Relaxed structures: HfNb2Mo8

The amount of Pb in HfNb2Mo8 was varied, by putting it in place of one Nb atom in cells of 33 and 22 atoms. In each cell the atoms and the lattice relaxed.

HfNb2Mo8 (C2/m), relaxed in HSE06:
{"group": "C2/m", "cell": {"a": 16.298, "b": 3.183, "c": 7.13, "beta": 105.33}, "sites": [["Hf", "2a", 0, 0, 0], ["Mo", "4i", 0.0473, 0.5, 0.7172], ["Mo", "4i", 0.0892, 0, 0.4526], ["Mo", "4i", 0.1396, 0.5, 0.185], ["Mo", "4i", 0.1799, 0, 0.9118], ["Nb", "4i", 0.2278, 0.5, 0.6432]]}

Pb substituting for Nb in HfNb2Mo8 (C2/m), 16.7% Pb, relaxed in r2SCAN:
33
Lattice="1.8877 3.2101 -6.9309 -8.2129 -1.6055 0.0032 0.0045 9.6097 -0.0083" pbc="T T T"
Hf 1.88 3.209 -6.93
Mo -1.203 3.238 -6.362
Mo -1.213 9.583 -6.37
Mo -1.253 6.413 -6.308
Mo -4.427 3.245 -5.683
Mo -4.391 6.411 -5.662
Mo -4.437 9.573 -5.676
Mo 0.585 4.819 -4.99
Mo 0.588 8.006 -4.982
Mo 0.571 11.216 -4.989
Nb -2.524 4.795 -4.458
Nb -2.523 8.018 -4.46
Pb -2.497 1.608 -4.416
Mo -5.696 1.601 -3.795
Mo -5.715 4.808 -3.793
Mo -5.699 8.003 -3.783
Mo -0.613 6.411 -3.15
Mo -0.53 3.245 -3.121
Mo -0.542 9.575 -3.113
Nb -3.799 6.408 -2.494
Nb -3.815 9.582 -2.453
Nb -3.828 3.231 -2.44
Mo -6.897 0.002 -1.95
Mo -6.905 3.206 -1.955
Mo -6.901 6.394 -1.953
Mo -1.934 1.607 -1.295
Mo -1.938 4.803 -1.294
Mo -1.93 8.001 -1.301
Mo -5.1 1.605 -0.607
Mo -5.097 4.81 -0.595
Mo -5.082 7.998 -0.575
Hf -0.027 3.212 -0.012
Hf -0.027 6.4 -0.013

Pb substituting for Nb in HfNb2Mo8 (C2/m), 16.7% Pb, relaxed in PBEsol:
33
Lattice="1.8731 3.1864 -6.882 -8.1518 -1.5926 0.003 0.0036 9.5371 -0.0092" pbc="T T T"
Hf 1.866 3.185 -6.881
Mo -1.197 3.217 -6.316
Mo -1.248 6.365 -6.261
Mo -1.207 9.51 -6.326
Mo -4.399 3.224 -5.646
Mo -4.361 6.364 -5.623
Mo -4.409 9.5 -5.64
Mo 0.584 4.783 -4.961
Mo 0.586 7.945 -4.951
Mo 0.573 11.13 -4.96
Pb -2.482 1.596 -4.385
Nb -2.508 4.761 -4.421
Nb -2.505 7.958 -4.424
Mo -5.656 1.59 -3.765
Mo -5.672 4.773 -3.764
Mo -5.656 7.943 -3.755
Mo -0.529 3.221 -3.1
Mo -0.611 6.362 -3.131
Mo -0.541 9.503 -3.094
Nb -3.771 6.359 -2.481
Nb -3.801 3.209 -2.424
Nb -3.79 9.508 -2.437
Mo -6.851 0.003 -1.933
Mo -6.857 3.185 -1.938
Mo -6.854 6.346 -1.937
Mo -1.916 1.596 -1.283
Mo -1.92 4.766 -1.284
Mo -1.913 7.939 -1.291
Mo -5.057 1.594 -0.604
Mo -5.054 4.774 -0.595
Mo -5.042 7.937 -0.577
Hf -0.025 3.189 -0.012
Hf -0.025 6.35 -0.014

Pb substituting for Nb in HfNb2Mo8 (C2/m), 16.7% Pb, relaxed in HSE06:
33
Lattice="1.8796 3.1962 -6.9004 -8.1814 -1.5991 0.0019 0.0051 9.5687 -0.0078" pbc="T T T"
Mo -1.199 3.22 -6.335
Mo -1.248 6.385 -6.284
Mo -1.21 9.545 -6.339
Mo -4.403 3.229 -5.653
Mo -4.369 6.383 -5.635
Mo -4.413 9.532 -5.648
Mo 0.575 4.798 -4.96
Mo 0.577 7.972 -4.952
Mo 0.556 11.17 -4.959
Pb -2.487 1.601 -4.395
Nb -2.515 4.774 -4.446
Nb -2.515 7.984 -4.447
Mo -5.671 1.593 -3.781
Mo -5.694 4.786 -3.778
Mo -5.677 7.969 -3.768
Mo -0.525 3.232 -3.111
Mo -0.607 6.384 -3.138
Mo -0.539 9.534 -3.103
Nb -3.782 6.38 -2.478
Nb -3.811 3.215 -2.427
Nb -3.796 9.54 -2.439
Mo -6.862 0.002 -1.951
Mo -6.871 3.19 -1.957
Mo -6.867 6.365 -1.952
Mo -1.933 1.599 -1.294
Mo -1.938 4.783 -1.293
Mo -1.929 7.967 -1.3
Mo -5.082 1.597 -0.602
Mo -5.081 4.789 -0.588
Mo -5.061 7.963 -0.565
Hf -0.007 0 0
Hf -0.03 3.199 -0.013
Hf -0.03 6.374 -0.013

Pb substituting for Nb in HfNb2Mo8 (C2/m), 25% Pb, relaxed in r2SCAN:
22
Lattice="-0.0024 6.4084 -0.0013 1.8946 0.0007 -6.946 -8.2277 -1.5991 0.0077" pbc="T T T"
Mo -1.202 0.034 -6.37
Mo -1.231 3.177 -6.375
Mo -4.438 0.04 -5.689
Mo -4.454 3.17 -5.682
Mo 0.598 1.602 -4.994
Mo 0.558 4.805 -5.002
Nb -2.533 1.605 -4.469
Pb -2.506 4.811 -4.426
Mo -5.721 1.602 -3.795
Mo -5.702 4.809 -3.779
Mo -0.527 0.032 -3.118
Mo -0.542 3.172 -3.128
Nb -3.841 3.181 -2.451
Nb -3.827 0.027 -2.444
Mo -6.911 0.01 -1.95
Mo -6.916 3.201 -1.948
Mo -1.937 1.6 -1.3
Mo -1.938 4.809 -1.313
Mo -5.124 1.607 -0.581
Mo -5.093 4.808 -0.563
Hf -0.057 3.209 -0.018
Hf -0.012 6.403 -0.002

Pb substituting for Nb in HfNb2Mo8 (C2/m), 25% Pb, relaxed in PBEsol:
22
Lattice="-0.0011 6.3614 -0.0022 1.8795 0.002 -6.893 -8.1694 -1.5889 0.006" pbc="T T T"
Mo -1.198 0.036 -6.321
Mo -1.225 3.15 -6.327
Mo -4.413 0.04 -5.65
Mo -4.428 3.146 -5.643
Mo 0.597 1.592 -4.962
Mo 0.561 4.77 -4.969
Nb -2.516 1.593 -4.429
Pb -2.491 4.776 -4.394
Mo -5.68 1.59 -3.764
Mo -5.664 4.774 -3.749
Mo -0.526 0.032 -3.096
Mo -0.541 3.148 -3.106
Nb -3.802 0.028 -2.427
Nb -3.815 3.156 -2.435
Mo -6.865 0.009 -1.932
Mo -6.87 3.177 -1.931
Mo -1.919 1.588 -1.29
Mo -1.92 4.773 -1.301
Mo -5.082 1.594 -0.581
Mo -5.053 4.772 -0.565
Hf -0.052 3.184 -0.019
Hf -0.011 6.357 -0.003

Pb substituting for Nb in HfNb2Mo8 (C2/m), 25% Pb, relaxed in HSE06:
22
Lattice="-0.0049 6.3809 -0.0007 1.8852 -0.0007 -6.9176 -8.1936 -1.5889 0.0056" pbc="T T T"
Mo -1.197 0.031 -6.346
Mo -1.23 3.169 -6.348
Mo -4.414 0.041 -5.661
Mo -4.43 3.157 -5.657
Mo 0.585 1.594 -4.965
Mo 0.54 4.784 -4.974
Nb -2.528 1.598 -4.461
Pb -2.497 4.791 -4.406
Mo -5.7 1.596 -3.783
Mo -5.677 4.79 -3.765
Mo -0.523 0.034 -3.108
Mo -0.539 3.158 -3.118
Nb -3.807 0.025 -2.43
Nb -3.824 3.17 -2.437
Mo -6.878 0.012 -1.955
Mo -6.884 3.188 -1.953
Mo -1.937 1.593 -1.3
Mo -1.941 4.789 -1.311
Mo -5.108 1.603 -0.576
Mo -5.074 4.789 -0.555
Hf -0.062 3.198 -0.018
Hf -0.013 6.374 -0.002
